Relaxed structures: PbReF6

In PbReF6, every Re atom was replaced by Mn, Ta or Os. Each began in the structure of PbReF6, and the atoms and the lattice relaxed within its symmetry.

PbReF6 (R-3), spin-polarized, relaxed in PBEsol:
{"group": "R-3", "cell": {"a": 5.725, "c": 15.382}, "sites": [["F", "18f", 0.0236, 0.2888, 0.5742], ["Pb", "3a", 0, 0, 0], ["Re", "3b", 0, 0, 0.5]]}

PbReF6 (R-3), spin-polarized, relaxed in HSE06:
{"group": "R-3", "cell": {"a": 6.081, "c": 15.308}, "sites": [["F", "18f", 0.0409, 0.5896, 0.2405], ["Pb", "3a", 0, 0, 0], ["Re", "3b", 0, 0, 0.5]]}

PbMnF6 (R-3), spin-polarized, relaxed in r2SCAN:
{"group": "R-3", "cell": {"a": 5.239, "c": 14.677}, "sites": [["F", "18f", 0.0346, 0.4073, 0.0951], ["Mn", "3b", 0, 0, 0.5], ["Pb", "3a", 0, 0, 0]]}

PbMnF6 (R-3), spin-polarized, relaxed in HSE06:
{"group": "R-3", "cell": {"a": 5.708, "c": 14.714}, "sites": [["F", "18f", 0.0374, 0.7627, 0.5708], ["Mn", "3b", 0, 0, 0.5], ["Pb", "3a", 0, 0, 0]]}

PbTaF6 (R-3), relaxed in HSE06:
{"group": "R-3", "cell": {"a": 7.171, "c": 10.879}, "sites": [["F", "18f", 0.0826, 0.5667, 0.267], ["Pb", "3a", 0, 0, 0], ["Ta", "3b", 0, 0, 0.5]]}

PbOsF6 (R-3), spin-polarized, relaxed in PBEsol:
{"group": "R-3", "cell": {"a": 5.506, "c": 15.426}, "sites": [["F", "18f", 0.006, 0.7179, 0.4256], ["Os", "3b", 0, 0, 0.5], ["Pb", "3a", 0, 0, 0]]}

PbOsF6 (R-3), spin-polarized, relaxed in r2SCAN:
{"group": "R-3", "cell": {"a": 5.355, "c": 15.55}, "sites": [["F", "18f", 0.0277, 0.3895, 0.0922], ["Os", "3b", 0, 0, 0.5], ["Pb", "3a", 0, 0, 0]]}

PbMnF6 (R-3), held on the lattice of PbReF6, spin-polarized, relaxed in PBEsol:
{"group": "R-3", "cell": {"a": 5.725, "c": 15.382}, "sites": [["F", "18f", 0.0462, 0.5915, 0.2354], ["Mn", "3b", 0, 0, 0.5], ["Pb", "3a", 0, 0, 0]]}

PbMnF6 (R-3), held on the lattice of PbReF6, spin-polarized, relaxed in r2SCAN (doubtful: it relaxed to a cell whose proportions differ from the given one's by over 8%):
{"group": "R-3", "cell": {"a": 5.396, "c": 15.826}, "sites": [["F", "18f", 0.0193, 0.2816, 0.5674], ["Mn", "3b", 0, 0, 0.5], ["Pb", "3a", 0, 0, 0]]}
